Computed properties of Sr2Pd2Mg (C2/c)

This crystal was modelled from Sr2Pd2In (C2/c) by replacing In by Mg.

Our DFT code relaxed the cell in r2SCAN, with our DFT code's soft PAW datasets, plane waves to 500 eV, Gaussian smearing of 0.1 eV. A copy was also relaxed with PBEsol (our DFT code) and the machine-learned potential MACE-MPA-0.

Computing times, on virtual CPUs of a shared Intel Xeon (Granite Rapids) server
Method | k-points | One run
r2SCAN (our DFT code) | 6×6×4 | 3.2 min on 1 CPU
r2SCAN (VASP) | 6×6×4 | not given
PBEsol (our DFT code) | 6×6×4 | 42 s on 1 CPU
MACE-MPA-0 | n/a | under 1 s on 1 CPU
One run is the wall time to compute the 10-atom cell from scratch, at fixed geometry with those k-points, plus any analysis of its bands, orbitals and charges, which differs between methods.

The density of states is a broadened average over interpolated bands, and can be 20% or more from the value at the Fermi level itself.

data_Sr2Pd2Mg
_symmetry_space_group_name_H-M 'C2/c'
_symmetry_Int_Tables_number 15
_cell_length_a 10.517
_cell_length_b 6.094
_cell_length_c 8.258
_cell_angle_alpha 90
_cell_angle_beta 103.05
_cell_angle_gamma 90
loop_
_atom_site_label
_atom_site_fract_x
_atom_site_fract_y
_atom_site_fract_z
Sr1 0.1494 0.3647 0.1474
Pd1 0.1341 0.1377 0.5053
Mg1 0 0.1066 0.75

Method | Formation energy (eV/atom) | Volume per atom (Å³) | Bulk modulus (GPa) | Density of states at E_F (states/eV per atom)
r2SCAN | −0.584 | 25.78 | n/a | 0.42
PBEsol | −0.552 | 24.90 | n/a | 0.42
MACE-MPA-0 | −0.600 | 26.45 | 39 | n/a

It has no band gap in r2SCAN.

At 0 K, MACE-MPA-0 finds no imaginary vibration in a supercell of 80 atoms.